Relaxed structures: BaSrZr2O6

Biaxial strain was applied to BaSrZr2O6 in the (100) plane. Positive strain is tensile. The atoms and the rest of the lattice relaxed, so that the only stress is the imposed one.

BaSrZr2O6 (Amm2), -3% biaxial strain in the (100) plane, relaxed in PBEsol (VASP):
{"group": "Cmmm", "cell": {"a": 5.701, "b": 5.717, "c": 8.439}, "sites": [["Ba", "2b", 0, 0.5, 0], ["O", "2a", 0, 0, 0], ["O", "2d", 0, 0, 0.5], ["O", "8m", 0.25, 0.25, 0.2566], ["Sr", "2c", 0, 0.5, 0.5], ["Zr", "4k", 0, 0, 0.2531]]}

BaSrZr2O6 (Amm2), -1.5% biaxial strain in the (100) plane, relaxed in PBEsol (VASP):
{"group": "Amm2", "cell": {"a": 8.372, "b": 5.789, "c": 5.806}, "sites": [["Ba", "2a", 0, 0, 0.0062], ["O", "2a", 0, 0, 0.5057], ["O", "2b", 0.5, 0, 0.5048], ["O", "8f", 0.2561, 0.2495, 0.2552], ["Sr", "2b", 0.5, 0, 0.0082], ["Zr", "4c", 0.253, 0, 0.5061]]}

BaSrZr2O6 (Amm2), +1.5% biaxial strain in the (100) plane, relaxed in PBEsol (VASP):
{"group": "Amm2", "cell": {"a": 8.242, "b": 5.966, "c": 5.983}, "sites": [["Ba", "2a", 0, 0, 0.9937], ["O", "2a", 0, 0, 0.5172], ["O", "2b", 0.5, 0, 0.5298], ["O", "8f", 0.2548, 0.246, 0.7636], ["Sr", "2b", 0.5, 0, 0.9661], ["Zr", "4c", 0.2524, 0, 0.4983]]}

BaSrZr2O6 (Amm2), +3% biaxial strain in the (100) plane, relaxed in PBEsol (VASP):
{"group": "Amm2", "cell": {"a": 8.167, "b": 6.054, "c": 6.071}, "sites": [["Ba", "2a", 0, 0, 0.9862], ["O", "2a", 0, 0, 0.5254], ["O", "2b", 0.5, 0, 0.5373], ["O", "8f", 0.2545, 0.2469, 0.766], ["Sr", "2b", 0.5, 0, 0.9578], ["Zr", "4c", 0.2523, 0, 0.4935]]}

BaSrZr2O6 (Amm2), +3% biaxial strain in the (100) plane, other dimensions held, relaxed in PBEsol (VASP):
{"group": "Amm2", "cell": {"a": 8.309, "b": 6.054, "c": 6.071}, "sites": [["Ba", "2a", 0, 0, 0.9867], ["O", "2a", 0, 0, 0.5203], ["O", "2b", 0.5, 0, 0.5321], ["O", "8f", 0.2543, 0.2454, 0.768], ["Sr", "2b", 0.5, 0, 0.9554], ["Zr", "4c", 0.2523, 0, 0.4957]]}
